Computed properties of TaSbV2O10 (Pm)

TaSbV2O10 was derived from TaNbV2O10 (Pm; itself made from Ta2O5 by substitution) by replacing Nb by Sb.

Method
We optimised the atoms and lattice with plane-wave PBE in VASP, keeping the symmetry. We then ran the hybrid HSE06 (VASP) on the result. For comparison we relaxed it with the machine-learned potential CHGNet 0.3.0.

Computing times, on virtual CPUs of a shared server
Method | k-points | One run
PBE (VASP) | 6×7×2 | 5.5 min on 1 CPU
HSE06 (VASP) | 4×4×1 | 5.9 min on 8 CPUs
CHGNet 0.3.0 | n/a | under 1 s on 1 CPU
One run is the wall time to compute the 14-atom cell from scratch, at fixed geometry with those k-points, plus any analysis of its bands, orbitals and charges, which differs between methods.

Spin-orbit coupling is left out of the properties listed below, though the crystal holds Sb.

Structure
The crystal is monoclinic (Pm). Its primitive cell in extended XYZ format, in Å:
14
Lattice="0 -3.8979 0.0017 -3.7979 0 0 0 0.0035 -12.5493" pbc="T T T"
O -1.899 -3.864 -10.285
O 0 -0.01 -8.656
O 0 -0.02 -3.988
O -1.899 -3.864 -2.405
O 0 -1.89 -1.711
O -1.899 -1.939 -4.418
O -1.899 -1.997 -8.043
O -1.899 -0.022 -6.182
O 0 -3.866 -12.443
O 0 -1.945 -10.656
V 0 -3.556 -10.754
V -1.899 -0.327 -4.484
Sb 0 -3.829 -1.895
Ta -1.899 -0.129 -8.187

Stability
At 0 K, CHGNet 0.3.0 finds it unstable, with imaginary vibration at the zone centre (down to 111i cm⁻¹).

Properties
Property | Method and value
Band gap (eV) | PBE gives 1.31, HSE06 gives 2.84
Formation energy (eV/atom) | PBE gives −2.136
Volume per atom (Å³) | PBE gives 13.27, CHGNet 0.3.0 gives 13.39
Harmonic-mean electron mass (m_e) | PBE gives 3.263

In PBE the gap is indirect; the valence edge is mainly O p; the conduction edge is mainly V d. In GPAW, PBE gives a harmonic-mean electron mass of 3.532 m_e. Local-orbital LDA in the program SIESTA disagrees on the harmonic-mean electron mass, giving 2.015 m_e.